W3MoGeSi7 (Cm)

The starting structure is that of WSi2 (I4/mmm), with 1/8 of the Si replaced by Ge and 1/4 of the W replaced by Mo in one ordered arrangement.

Structure relaxed by r2SCAN in the program VASP. Relaxed separately: PBEsol (VASP) and the machine-learned potential SevenNet-l3i5.

Computing times, on virtual CPUs of a shared Intel Xeon server
Method | k-points | One run
r2SCAN (VASP) | 9×9×4 | not given
r2SCAN (GPAW) | 9×9×4 | 8.3 min on 8 CPUs
PBEsol (VASP) | 9×9×4 | not given
r2SCAN+rVV10 (VASP) | 9×9×4 | not given
SevenNet-l3i5 | n/a | under 1 s on 1 CPU
One run is the wall time to compute the 12-atom cell from scratch, at fixed geometry with those k-points, plus any analysis of its bands, orbitals and charges, which differs between methods.

The density of states is a broadened average over interpolated bands, and can be 20% or more from the value at the Fermi level itself.

Formation energy (eV/atom): r2SCAN gives −0.283, PBEsol gives −0.427, SevenNet-l3i5 gives −0.340
Volume per atom (Å³): r2SCAN gives 13.62, PBEsol gives 13.55, SevenNet-l3i5 gives 13.93
Bulk modulus (GPa): SevenNet-l3i5 gives 213
Density of states within 0.4 eV of E_F (states/eV per atom): r2SCAN gives 0.11, PBEsol gives 0.14

It has no band gap in r2SCAN, and the states at the Fermi level are mainly W d and Mo d.

At 0 K, SevenNet-l3i5 finds no imaginary vibration in a supercell of 24 atoms.

data_W3MoGeSi7
_symmetry_space_group_name_H-M 'Cm'
_symmetry_Int_Tables_number 8
_cell_length_a 12.466
_cell_length_b 3.225
_cell_length_c 8.488
_cell_angle_alpha 90
_cell_angle_beta 106.67
_cell_angle_gamma 90
loop_
_atom_site_label
_atom_site_fract_x
_atom_site_fract_y
_atom_site_fract_z
Si1 0.8333 0 0.5009
Si2 0.417 0 0.752
Si3 0.3318 0 0.9934
Si4 0.6657 0 0.001
Si5 0.5868 0 0.2493
Si6 0.1656 0 0.5018
Si7 0.0837 0 0.7493
Ge1 0.9167 0 0.2502
Mo1 0.0006 0 0.9982
W1 0.5008 0 0.5039
W2 0.75 0 0.7498
W3 0.2479 0 0.2503